Hexagonal Ca3Mg3Zn2 from first principles

The starting structure is a calculated one from the Alexandria database (agm005576195).

We optimised the atoms and lattice with plane-wave r2SCAN in our DFT code, keeping the symmetry. We then ran the hybrid HSE06 (our DFT code) on the result. For comparison we relaxed it with PBEsol (our DFT code) and the machine-learned potential PET-OMAD-S.

Computing times, on virtual CPUs of a shared AMD EPYC server
Method | k-points | One run
r2SCAN (our DFT code) | 5×5×8 | 66 s on 1 CPU
r2SCAN (VASP) | 5×5×8 | not given
PBEsol (our DFT code) | 5×5×8 | 28 s on 1 CPU
r2SCAN+D3(BJ) (VASP) | 5×5×8 | not given
HSE06 (our DFT code) | 4×4×7 | 1.8 min on 4 CPUs
N12-SX (VASP) | 4×4×8 | not given
PET-OMAD-S | n/a | under 1 s on 1 CPU
One run is the wall time to compute the 8-atom cell from scratch, at fixed geometry with those k-points, plus any analysis of its bands, orbitals and charges, which differs between methods. N12-SX (VASP) takes its exact exchange from every second k-point along each axis.

HSE06 tends to make a metal's bands too wide and its moments too large, so a GGA is often nearer to measurement. The density of states is a broadened average over interpolated bands, and can be 20% or more from the value at the Fermi level itself.

{"space_group": "P-62m (No. 189)", "abc_angstrom": [7.734, 7.734, 4.163], "angles": [90, 90, 120], "sites": [["Mg", "3g", 0, 0.7611, 0.5], ["Ca", "3f", 0, 0.4088, 0], ["Zn", "2d", 0.3333, 0.6667, 0.5]]}

Property | r2SCAN | HSE06 | PBEsol | PET-OMAD-S
Formation energy (eV/atom) | −0.119 | n/a | −0.117 | −0.121
Volume per atom (Å³) | 26.96 | n/a | 26.14 | 26.02
Bulk modulus (GPa) | n/a | n/a | 29 | 31
Density of states at E_F (states/eV per atom) | 0.66 | 0.57 | 0.73 | n/a
Highest phonon at Γ (cm⁻¹) | n/a | n/a | 209 | 209

It has no band gap in r2SCAN. It has none in HSE06 or N12-SX either.

At 0 K, PET-OMAD-S finds no imaginary vibration in a supercell of 16 atoms.